Relaxed structures: Cs2AgTaS4

A uniaxial stress strained Cs2AgTaS4 along [001]. Positive strain is tensile. The atoms and the rest of the lattice relaxed, so that the only stress is the imposed one.

Cs2AgTaS4 (Fddd), relaxed in PBEsol (GPAW):
{"group": "Fddd", "origin": 2, "cell": {"a": 5.876, "b": 14.073, "c": 24.4}, "sites": [["Ag", "8a", 0.125, 0.125, 0.125], ["Cs", "16g", 0.125, 0.125, 0.4458], ["S", "32h", 0.0935, 0.2789, 0.9294], ["Ta", "8b", 0.125, 0.125, 0.625]]}

Cs2AgTaS4 (Fddd), +1% uniaxial strain along [001], relaxed in PBEsol (GPAW):
{"group": "Fddd", "origin": 2, "cell": {"a": 5.874, "b": 14.019, "c": 24.643}, "sites": [["Ag", "8a", 0.125, 0.125, 0.125], ["Cs", "16g", 0.125, 0.125, 0.4465], ["S", "32h", 0.0935, 0.2787, 0.929], ["Ta", "8b", 0.125, 0.125, 0.625]]}

Cs2AgTaS4 (Fddd), +2% uniaxial strain along [001], relaxed in PBEsol (GPAW):
{"group": "Fddd", "origin": 2, "cell": {"a": 5.872, "b": 13.966, "c": 24.887}, "sites": [["Ag", "8a", 0.125, 0.125, 0.125], ["Cs", "16g", 0.125, 0.125, 0.4471], ["S", "32h", 0.0936, 0.2784, 0.9285], ["Ta", "8b", 0.125, 0.125, 0.625]]}

Cs2AgTaS4 (Fddd), +3% uniaxial strain along [001], relaxed in PBEsol (GPAW):
{"group": "Fddd", "origin": 2, "cell": {"a": 5.87, "b": 13.91, "c": 25.131}, "sites": [["Ag", "8a", 0.125, 0.125, 0.125], ["Cs", "16g", 0.125, 0.125, 0.4477], ["S", "32h", 0.0936, 0.2781, 0.9281], ["Ta", "8b", 0.125, 0.125, 0.625]]}

Cs2AgTaS4 (Fddd), +3% uniaxial strain along [001], other dimensions held, relaxed in PBEsol (GPAW):
{"group": "Fddd", "origin": 2, "cell": {"a": 5.876, "b": 14.073, "c": 25.131}, "sites": [["Ag", "8a", 0.125, 0.125, 0.125], ["Cs", "16g", 0.125, 0.125, 0.4474], ["S", "32h", 0.0933, 0.279, 0.928], ["Ta", "8b", 0.125, 0.125, 0.625]]}
